Relaxed structures: InGa2As2Bi

Films of InGa2As2Bi with (11-20) faces were cut to different thicknesses. Each has the bulk's composition, and bare surfaces. Indices refer to the conventional cell of the ordered crystal (P3m1). The in-plane lattice was held at the bulk's, and all atoms relaxed.

The (11-20) surface of InGa2As2Bi (P3m1), 4.3 Å film, relaxed in PBE (GPAW):
12
Lattice="10.8767 0 0 0 7.4212 0 0 0 15.1393" pbc="T T F"
Bi 9.694 1.376 5.858
As 2.734 3.998 6.408
As 6.15 6.317 6.449
Ga 7.257 1.016 7.187
In 0.228 3.537 7.271
Ga 3.847 6.02 7.357
Ga 3.847 2.31 7.782
In 0.228 7.248 7.869
Ga 7.257 4.726 7.952
As 2.734 0.287 8.732
As 6.15 2.606 8.69
Bi 9.694 5.087 9.282

The (11-20) surface of InGa2As2Bi (P3m1), 6.4 Å film, relaxed in PBE (GPAW):
18
Lattice="10.8767 0 0 0 7.4212 0 0 0 17.2786" pbc="T T F"
Bi 9.819 1.066 5.921
As 2.977 3.742 6.401
As 6.213 6.208 6.412
In 0.314 3.524 6.71
Ga 7.217 1.033 6.957
Ga 3.813 6.008 7.04
As 2.73 0.231 8.639
In 10.85 0.376 8.639
As 6.185 2.633 8.639
Ga 3.599 2.696 8.639
Bi 9.691 5.115 8.639
Ga 6.849 5.155 8.639
Ga 3.813 6.008 10.238
Ga 7.217 1.033 10.322
In 0.314 3.524 10.568
As 2.977 3.742 10.878
As 6.213 6.208 10.867
Bi 9.819 1.066 11.357

The (11-20) surface of InGa2As2Bi (P3m1), 8.6 Å film, relaxed in PBE (GPAW):
24
Lattice="10.8767 0 0 0 7.4212 0 0 0 19.418" pbc="T T F"
Bi 9.723 1.169 5.695
As 2.972 3.753 6.441
As 6.264 6.186 6.493
In 0.317 3.444 6.792
Ga 7.251 1.014 7.059
Ga 3.89 5.963 7.199
In 0.086 0.166 8.194
Ga 3.61 2.602 8.581
Ga 6.978 5.047 8.619
As 2.771 0.163 8.706
As 6.177 2.591 8.707
Bi 9.783 5.008 8.769
Bi 9.783 1.297 10.649
As 2.771 3.874 10.712
As 6.177 6.301 10.711
Ga 6.978 1.336 10.799
Ga 3.61 6.313 10.837
In 0.086 3.877 11.224
Ga 3.89 2.253 12.219
Ga 7.251 4.724 12.359
In 0.317 7.155 12.626
As 6.264 2.475 12.925
As 2.972 0.043 12.977
Bi 9.723 4.879 13.723
